Relaxed structures: MgSc2In

In MgSc2In, every Mg atom was replaced by Al, Zn or Ag. Each began in the structure of MgSc2In, and the atoms and the lattice relaxed within its symmetry.

MgSc2In (Pmmm), relaxed in r2SCAN (our DFT code):
{"group": "Pmmm", "cell": {"a": 3.276, "b": 4.276, "c": 6.465}, "sites": [["In", "1h", 0.5, 0.5, 0.5], ["Mg", "1f", 0.5, 0.5, 0], ["Sc", "2q", 0, 0, 0.2542]]}

MgSc2In (Pmmm), relaxed in WC (Quantum ESPRESSO):
{"group": "Pmmm", "cell": {"a": 3.236, "b": 4.255, "c": 6.39}, "sites": [["In", "1h", 0.5, 0.5, 0.5], ["Mg", "1f", 0.5, 0.5, 0], ["Sc", "2q", 0, 0, 0.2548]]}

MgSc2In (Pmmm), relaxed in MS-B86bl (VASP):
{"group": "Pmmm", "cell": {"a": 3.315, "b": 4.261, "c": 6.543}, "sites": [["In", "1h", 0.5, 0.5, 0.5], ["Mg", "1f", 0.5, 0.5, 0], ["Sc", "2q", 0, 0, 0.2541]]}

MgSc2In (Pmmm), relaxed in MS2 (GPAW):
{"group": "Pmmm", "cell": {"a": 3.271, "b": 4.227, "c": 6.478}, "sites": [["In", "1h", 0.5, 0.5, 0.5], ["Mg", "1f", 0.5, 0.5, 0], ["Sc", "2q", 0, 0, 0.2533]]}

MgSc2In (Pmmm), relaxed in HSE06 (our DFT code):
{"group": "Pmmm", "cell": {"a": 3.274, "b": 4.293, "c": 6.46}, "sites": [["In", "1h", 0.5, 0.5, 0.5], ["Mg", "1f", 0.5, 0.5, 0], ["Sc", "2q", 0, 0, 0.252]]}

MgSc2In (Pmmm), relaxed in HSE12s (our DFT code):
{"group": "Pmmm", "cell": {"a": 3.282, "b": 4.319, "c": 6.445}, "sites": [["In", "1h", 0.5, 0.5, 0.5], ["Mg", "1f", 0.5, 0.5, 0], ["Sc", "2q", 0, 0, 0.2526]]}

AlSc2In (Pmmm), relaxed in PBEsol (our DFT code):
{"group": "Pmmm", "cell": {"a": 3.124, "b": 4.164, "c": 6.216}, "sites": [["Al", "1f", 0.5, 0.5, 0], ["In", "1h", 0.5, 0.5, 0.5], ["Sc", "2q", 0, 0, 0.2414]]}

AlSc2In (Pmmm), relaxed in WC (Quantum ESPRESSO):
{"group": "Pmmm", "cell": {"a": 3.125, "b": 4.163, "c": 6.22}, "sites": [["Al", "1f", 0.5, 0.5, 0], ["In", "1h", 0.5, 0.5, 0.5], ["Sc", "2q", 0, 0, 0.2412]]}

AlSc2In (Pmmm), relaxed in MS-B86bl (VASP):
{"group": "Pmmm", "cell": {"a": 3.171, "b": 4.228, "c": 6.322}, "sites": [["Al", "1f", 0.5, 0.5, 0], ["In", "1h", 0.5, 0.5, 0.5], ["Sc", "2q", 0, 0, 0.2416]]}

AlSc2In (Pmmm), relaxed in MS2 (GPAW):
{"group": "Pmmm", "cell": {"a": 3.136, "b": 4.203, "c": 6.259}, "sites": [["Al", "1f", 0.5, 0.5, 0], ["In", "1h", 0.5, 0.5, 0.5], ["Sc", "2q", 0, 0, 0.2415]]}

AlSc2In (Pmmm), relaxed in HSE06 (our DFT code):
{"group": "Pmmm", "cell": {"a": 3.139, "b": 4.193, "c": 6.339}, "sites": [["Al", "1f", 0.5, 0.5, 0], ["In", "1h", 0.5, 0.5, 0.5], ["Sc", "2q", 0, 0, 0.2415]]}

AlSc2In (Pmmm), relaxed in HSE12s (our DFT code):
{"group": "Pmmm", "cell": {"a": 3.143, "b": 4.205, "c": 6.346}, "sites": [["Al", "1f", 0.5, 0.5, 0], ["In", "1h", 0.5, 0.5, 0.5], ["Sc", "2q", 0, 0, 0.2415]]}

ZnSc2In (started in Pmmm), relaxed in PBEsol (our DFT code):
{"group": "P4/mmm", "cell": {"a": 3.376, "c": 6.932}, "sites": [["In", "1d", 0.5, 0.5, 0.5], ["Sc", "2g", 0, 0, 0.2281], ["Zn", "1c", 0.5, 0.5, 0]]}

ZnSc2In (Pmmm), relaxed in WC (Quantum ESPRESSO):
{"group": "Pmmm", "cell": {"a": 3.366, "b": 3.381, "c": 6.934}, "sites": [["In", "1h", 0.5, 0.5, 0.5], ["Sc", "2q", 0, 0, 0.2279], ["Zn", "1f", 0.5, 0.5, 0]]}

ZnSc2In (Pmmm), relaxed in MS2 (GPAW):
{"group": "Pmmm", "cell": {"a": 3.385, "b": 3.404, "c": 6.979}, "sites": [["In", "1h", 0.5, 0.5, 0.5], ["Sc", "2q", 0, 0, 0.2288], ["Zn", "1f", 0.5, 0.5, 0]]}

AgSc2In (started in Pmmm), relaxed in PBEsol (our DFT code):
{"group": "P4/mmm", "cell": {"a": 3.376, "c": 7.207}, "sites": [["Ag", "1c", 0.5, 0.5, 0], ["In", "1d", 0.5, 0.5, 0.5], ["Sc", "2g", 0, 0, 0.2339]]}

AgSc2In (started in Pmmm), relaxed in WC (Quantum ESPRESSO):
{"group": "P4/mmm", "cell": {"a": 3.378, "c": 7.211}, "sites": [["Ag", "1c", 0.5, 0.5, 0], ["In", "1d", 0.5, 0.5, 0.5], ["Sc", "2g", 0, 0, 0.2339]]}

AgSc2In (Pmmm), relaxed in MS-B86bl (VASP):
{"group": "Pmmm", "cell": {"a": 3.43, "b": 3.444, "c": 7.269}, "sites": [["Ag", "1f", 0.5, 0.5, 0], ["In", "1h", 0.5, 0.5, 0.5], ["Sc", "2q", 0, 0, 0.2342]]}

AgSc2In (Pmmm), relaxed in MS2 (GPAW):
{"group": "Pmmm", "cell": {"a": 3.402, "b": 3.41, "c": 7.22}, "sites": [["Ag", "1f", 0.5, 0.5, 0], ["In", "1h", 0.5, 0.5, 0.5], ["Sc", "2q", 0, 0, 0.2345]]}

AlSc2In (Pmmm), held on the lattice of MgSc2In, relaxed in r2SCAN (our DFT code):
{"group": "Pmmm", "cell": {"a": 3.276, "b": 4.276, "c": 6.466}, "sites": [["Al", "1f", 0.5, 0.5, 0], ["In", "1h", 0.5, 0.5, 0.5], ["Sc", "2q", 0, 0, 0.2414]]}

AlSc2In (Pmmm), held on the lattice of MgSc2In, relaxed in PBEsol (our DFT code):
{"group": "Pmmm", "cell": {"a": 3.234, "b": 4.255, "c": 6.391}, "sites": [["Al", "1f", 0.5, 0.5, 0], ["In", "1h", 0.5, 0.5, 0.5], ["Sc", "2q", 0, 0, 0.2417]]}

AlSc2In (Pmmm), held on the lattice of MgSc2In, relaxed in WC (Quantum ESPRESSO):
{"group": "Pmmm", "cell": {"a": 3.236, "b": 4.255, "c": 6.39}, "sites": [["Al", "1f", 0.5, 0.5, 0], ["In", "1h", 0.5, 0.5, 0.5], ["Sc", "2q", 0, 0, 0.2416]]}

AlSc2In (Pmmm), held on the lattice of MgSc2In, relaxed in MS-B86bl (VASP):
{"group": "Pmmm", "cell": {"a": 3.315, "b": 4.261, "c": 6.543}, "sites": [["Al", "1f", 0.5, 0.5, 0], ["In", "1h", 0.5, 0.5, 0.5], ["Sc", "2q", 0, 0, 0.2413]]}

AlSc2In (Pmmm), held on the lattice of MgSc2In, relaxed in MS2 (GPAW):
{"group": "Pmmm", "cell": {"a": 3.271, "b": 4.227, "c": 6.478}, "sites": [["Al", "1f", 0.5, 0.5, 0], ["In", "1h", 0.5, 0.5, 0.5], ["Sc", "2q", 0, 0, 0.2412]]}

AlSc2In (Pmmm), held on the lattice of MgSc2In, relaxed in HSE06 (our DFT code):
{"group": "Pmmm", "cell": {"a": 3.273, "b": 4.291, "c": 6.464}, "sites": [["Al", "1f", 0.5, 0.5, 0], ["In", "1h", 0.5, 0.5, 0.5], ["Sc", "2q", 0, 0, 0.2416]]}

AlSc2In (Pmmm), held on the lattice of MgSc2In, relaxed in HSE12s (our DFT code):
{"group": "Pmmm", "cell": {"a": 3.282, "b": 4.319, "c": 6.444}, "sites": [["Al", "1f", 0.5, 0.5, 0], ["In", "1h", 0.5, 0.5, 0.5], ["Sc", "2q", 0, 0, 0.2417]]}
